Computed properties of Mg2Zn2SnWO8 (C2/m)

Mg2Zn2SnWO8 was built from MgZnSnO4 (Imma) by replacing 50% of the Sn by Ge in an ordered pattern, then replacing Ge by W.

The geometry is from r2SCAN (500 eV cutoff) under symmetry constraints. Values from PBEsol and the machine-learned potential SevenNet-l3i5 follow a separate relaxation.

Computing times, on virtual CPUs of a shared AMD EPYC server
Method | k-points | One run
r2SCAN | 7×7×7 | 2.3 min on 1 CPU
PBEsol | 7×7×7 | 1.8 min on 1 CPU
r2SCAN+rVV10 | 7×7×7 | 1.8 min on 1 CPU
HSE06 | 7×7×7 | 94 s on 8 CPUs
HSE12 | 7×7×7 | 1.8 min on 8 CPUs
SevenNet-l3i5 | n/a | 1.4 s on 1 CPU
One run is the wall time to compute the 14-atom cell from scratch, at fixed geometry with those k-points, plus any analysis of its bands, orbitals and charges, which differs between methods.

The density of states is a broadened average over interpolated bands, and can be 20% or more from the value at the Fermi level itself.

The crystal is monoclinic (C2/m). Its primitive cell in fractional coordinates:
a, b, c = 6.049, 6.078, 6.078 Å; α, β, γ = 120.68°, 116.92°, 92.25°
O 0.7367 0.2283 0.5084
O 0.2633 0.7717 0.4916
O 0.2155 0.2457 0.9698
O 0.7845 0.7543 0.0302
O 0.7511 0.2274 0.9753
O 0.2489 0.7726 0.0247
O 0.7511 0.7757 0.5237
O 0.2489 0.2243 0.4763
Mg 0 0.5 0
Mg 0 0 0.5
Zn 0.3984 0.6331 0.7653
Zn 0.6016 0.3669 0.2347
W 0.5 0 0.5
Sn 0 0 0

At 0 K, r2SCAN finds no imaginary vibration at the zone centre.

Property | r2SCAN | PBEsol | SevenNet-l3i5
Formation energy (eV/atom) | −2.073 | −1.930 | n/a
Volume per atom (Å³) | 11.45 | 11.54 | 11.95
Bulk modulus (GPa) | n/a | n/a | 130
Density of states within 0.4 eV of E_F (states/eV per atom) | 0.20 | 0.29 | n/a
Highest phonon at Γ (cm⁻¹) | 689 | 639 | 598

It has no band gap in r2SCAN, and the states at the Fermi level are mainly W d.